Relaxed structures: Au2AgZn

Films of Au2AgZn were cut with (10-10) or (11-20) faces. Each has the bulk's composition, and bare surfaces. The in-plane lattice was held at the bulk's, and all atoms relaxed.

The (10-10) surface of Au2AgZn (R-3m), 8.4 Å film, relaxed in r2SCAN (doubtful: the cells may differ in a second way, such as a distortion that only some of them made, so their differences needn't come from the stated change):
40
Lattice="2.9398 0 0 0 26.7903 0 0 0 20.5465" pbc="T T F"
Au 1.47 16.21 5.817
Ag 1.47 9.793 6.673
Ag 0 18.404 6.807
Zn 1.47 23.086 6.834
Au 0 25.166 6.984
Zn 1.47 13.893 7.051
Zn 0 5.166 7.267
Au 1.47 20.656 7.57
Au 1.47 7.223 7.707
Au 1.47 3.146 7.769
Au 0 11.932 7.801
Au 0 15.817 8.214
Ag 1.47 0.215 8.517
Ag 0 9.281 9.093
Zn 0 22.192 9.12
Ag 1.47 18.334 9.368
Au 1.47 24.356 9.635
Au 0 2.139 9.956
Zn 0 13.591 9.996
Au 0 6.414 10.143
Au 1.47 11.446 10.404
Zn 1.47 4.269 10.55
Au 1.47 15.721 10.591
Au 0 20.295 10.911
Ag 0 26.316 11.179
Zn 1.47 22.458 11.427
Ag 1.47 8.579 11.453
Ag 0 17.646 12.03
Au 1.47 2.043 12.333
Au 1.47 5.928 12.746
Au 0 10.637 12.839
Au 0 14.714 12.777
Au 0 23.995 12.977
Zn 1.47 12.694 13.279
Zn 0 3.967 13.496
Au 1.47 19.484 13.562
Zn 0 21.565 13.712
Ag 1.47 26.246 13.74
Ag 0 8.067 13.873
Au 0 1.651 14.729

The (10-10) surface of Au2AgZn (R-3m), 8.4 Å film, relaxed in PBEsol (doubtful: the cells may differ in a second way, such as a distortion that only some of them made, so their differences needn't come from the stated change):
40
Lattice="2.9047 0 0 0 26.6703 0 0 0 20.5465" pbc="T T F"
Au 1.452 16.126 5.852
Ag 1.452 9.746 6.714
Ag 0 18.309 6.828
Zn 1.452 22.917 6.858
Zn 1.452 13.824 7.111
Au 0 24.994 7.122
Zn 0 5.133 7.346
Au 1.452 7.203 7.746
Au 1.452 20.514 7.677
Au 1.452 3.094 7.782
Au 0 11.849 7.857
Au 0 15.774 8.226
Ag 1.452 0.217 8.555
Ag 0 9.236 9.108
Zn 0 22.136 9.136
Ag 1.452 18.198 9.36
Au 1.452 24.284 9.699
Au 0 2.136 9.96
Zn 0 13.523 9.988
Au 0 6.408 10.132
Au 1.452 11.372 10.415
Zn 1.452 4.257 10.558
Au 1.452 15.644 10.587
Au 0 20.167 10.848
Ag 0 26.253 11.186
Ag 1.452 8.544 11.438
Zn 1.452 22.315 11.41
Ag 0 17.563 11.992
Au 1.452 2.006 12.32
Au 1.452 5.931 12.69
Au 0 10.578 12.801
Au 0 14.686 12.764
Au 0 23.937 12.869
Zn 1.452 12.647 13.2
Zn 0 3.957 13.436
Au 1.452 19.456 13.425
Zn 0 21.534 13.688
Ag 1.452 26.141 13.719
Ag 0 8.035 13.832
Au 0 1.654 14.695

The (11-20) surface of Au2AgZn (R-3m), 13.1 Å film, relaxed in r2SCAN:
36
Lattice="9.0899 -0.0125 0 -0.9439 5.0036 0 0 0 24.6187" pbc="T T F"
Zn 4.545 -0.006 6.458
Ag -0.472 2.502 6.519
Au 2.182 1.156 6.559
Au 5.964 3.835 6.559
Au 6.404 1.299 7.751
Zn 4.073 2.496 7.769
Au 1.742 3.692 7.751
Ag 0 0 7.903
Zn 4.545 -0.006 9.315
Au 2.18 1.276 9.435
Ag -0.472 2.502 9.375
Au 5.967 3.715 9.435
Ag 0 0 10.844
Au 6.434 1.189 10.807
Zn 4.073 2.496 10.817
Au 1.712 3.802 10.807
Zn 4.545 -0.006 12.309
Au 2.179 1.309 12.309
Ag -0.472 2.502 12.309
Au 5.967 3.682 12.309
Ag 0 0 13.774
Au 6.434 1.189 13.812
Zn 4.073 2.496 13.802
Au 1.712 3.802 13.812
Au 2.18 1.276 15.183
Ag -0.472 2.502 15.243
Au 5.967 3.715 15.183
Zn 4.545 -0.006 15.304
Ag 0 0 16.716
Zn 4.073 2.496 16.85
Au 6.404 1.299 16.868
Au 1.742 3.692 16.868
Au 2.182 1.156 18.06
Ag -0.472 2.502 18.1
Au 5.964 3.835 18.06
Zn 4.545 -0.006 18.161

The (11-20) surface of Au2AgZn (R-3m), 13.1 Å film, relaxed in PBEsol:
36
Lattice="9.0469 0 0 -0.9326 4.9438 0 0 0 24.6187" pbc="T T F"
Zn 4.523 0 6.542
Au 2.154 1.17 6.633
Ag -0.466 2.472 6.591
Au 5.961 3.774 6.633
Au 6.402 1.274 7.831
Zn 4.057 2.472 7.836
Au 1.712 3.67 7.831
Ag 0 0 7.954
Zn 4.523 0 9.369
Ag -0.466 2.472 9.414
Au 2.158 1.256 9.465
Au 5.957 3.687 9.465
Au 6.423 1.196 10.83
Zn 4.057 2.472 10.838
Au 1.691 3.748 10.83
Ag 0 0 10.864
Zn 4.523 0 12.309
Au 2.158 1.284 12.309
Ag -0.466 2.472 12.309
Au 5.957 3.66 12.309
Ag 0 0 13.755
Au 6.423 1.196 13.788
Zn 4.057 2.472 13.781
Au 1.691 3.748 13.788
Au 2.158 1.256 15.154
Ag -0.466 2.472 15.205
Au 5.957 3.687 15.154
Zn 4.523 0 15.25
Ag 0 0 16.664
Au 6.402 1.274 16.788
Zn 4.057 2.472 16.783
Au 1.712 3.67 16.788
Au 2.154 1.17 17.985
Ag -0.466 2.472 18.028
Au 5.961 3.774 17.985
Zn 4.523 0 18.077
